Relaxed structures: Hf2Si2PI

A uniaxial stress strained Hf2Si2PI along [001]. Positive strain is tensile. Indices refer to the conventional cell of the ordered crystal (P4mm). The atoms and the rest of the lattice relaxed, so that the only stress is the imposed one.

Hf2Si2PI (P4mm), -2% uniaxial strain along [001], relaxed in PBEsol (VASP):
{"group": "P4mm", "cell": {"a": 3.574, "c": 8.676}, "sites": [["Hf", "1a", 0, 0, 0.2263], ["Hf", "1b", 0.5, 0.5, 0.7471], ["I", "1b", 0.5, 0.5, 0.3902], ["P", "1a", 0, 0, 0.653], ["Si", "2c", 0, 0.5, 0.9917]]}

Hf2Si2PI (P4mm), -1% uniaxial strain along [001], relaxed in PBEsol (VASP):
{"group": "P4mm", "cell": {"a": 3.567, "c": 8.764}, "sites": [["Hf", "1a", 0, 0, 0.2242], ["Hf", "1b", 0.5, 0.5, 0.7486], ["I", "1b", 0.5, 0.5, 0.3889], ["P", "1a", 0, 0, 0.6553], ["Si", "2c", 0, 0.5, 0.9915]]}

Hf2Si2PI (P4mm), +1% uniaxial strain along [001], relaxed in PBEsol (VASP):
{"group": "P4mm", "cell": {"a": 3.555, "c": 8.941}, "sites": [["Hf", "1a", 0, 0, 0.2203], ["Hf", "1b", 0.5, 0.5, 0.7514], ["I", "1b", 0.5, 0.5, 0.3863], ["P", "1a", 0, 0, 0.6594], ["Si", "2c", 0, 0.5, 0.9913]]}

Hf2Si2PI (P4mm), +2% uniaxial strain along [001], relaxed in PBEsol (VASP):
{"group": "P4mm", "cell": {"a": 3.55, "c": 9.03}, "sites": [["Hf", "1a", 0, 0, 0.2183], ["Hf", "1b", 0.5, 0.5, 0.7529], ["I", "1b", 0.5, 0.5, 0.3848], ["P", "1a", 0, 0, 0.6614], ["Si", "2c", 0, 0.5, 0.9913]]}

Hf2Si2PI (P4mm), +2% uniaxial strain along [001], other dimensions held, relaxed in PBEsol (VASP):
{"group": "P4mm", "cell": {"a": 3.561, "c": 9.03}, "sites": [["Hf", "1a", 0, 0, 0.218], ["Hf", "1b", 0.5, 0.5, 0.7531], ["I", "1b", 0.5, 0.5, 0.3843], ["P", "1a", 0, 0, 0.6622], ["Si", "2c", 0, 0.5, 0.9912]]}
